YVAs2 (P4/mmm)

This crystal was modelled from LaN (Fm-3m) by replacing 50% of the La by Y in an ordered pattern, then replacing N by As, then replacing La by V.

The geometry is from PBEsol (VASP, 500 eV cutoff) under symmetry constraints. Values from the machine-learned potential PET-OMat-S, r2SCAN (VASP) and LDA (GPAW) follow a separate relaxation.

Computing times, on virtual CPUs of a shared Intel Xeon server
Method | k-points | One run
PBEsol (VASP) | 9×9×6 | not given
LDA (GPAW) | 9×9×6 | 58 s on 2 CPUs
r2SCAN (VASP) | 9×9×6 | not given
PET-OMat-S | n/a | under 1 s on 1 CPU
One run is the wall time to compute the 4-atom cell from scratch, at fixed geometry with those k-points, plus any analysis of its bands, orbitals and charges, which differs between methods.

The density of states is a broadened average over interpolated bands, and can be 20% or more from the value at the Fermi level itself. Bulk YVAs2 was computed with parallel spins. At its relaxed geometry under PBEsol, the lower of two antiparallel starts ends about 20 meV per magnetic atom lower, so the moment, gap and stability given are not the ground state's.

The crystal is tetragonal (P4/mmm). Its primitive cell in POSCAR format:
YVAs2
1.0
0 -2.7352 -2.7352
0 2.7352 -2.7352
5.4236 0 0
As Y V
2 1 1
Direct
0 0 0.5
0.5 0.5 0
0 0 0
0.5 0.5 0.5

Property | Method and value
Formation energy (eV/atom) | PBEsol gives −0.656, PET-OMat-S gives −0.655, LDA gives −0.652
Spin moment per atom (μB) | PBEsol gives 0.47, r2SCAN gives 0.52, LDA gives 0.44
Volume per atom (Å³) | PBEsol gives 20.29, PET-OMat-S gives 21.28, r2SCAN gives 21.45, LDA gives 19.54
Bulk modulus (GPa) | PBEsol gives 84, PET-OMat-S gives 82
Density of states at E_F (states/eV per atom) | PBEsol gives 0.99, r2SCAN gives 0.76, LDA gives 1.04
Shear modulus (GPa) | PBEsol gives 46, PET-OMat-S gives 39

It has no band gap in PBEsol, and the states at the Fermi level are mainly V d. All-electron LDA in the program Elk has no result, as it failed a test of convergence.

At 0 K, PBEsol finds no imaginary vibration at the zone centre, though PET-OMat-S finds it unstable, with imaginary vibration in a supercell of 32 atoms (down to 60i cm⁻¹).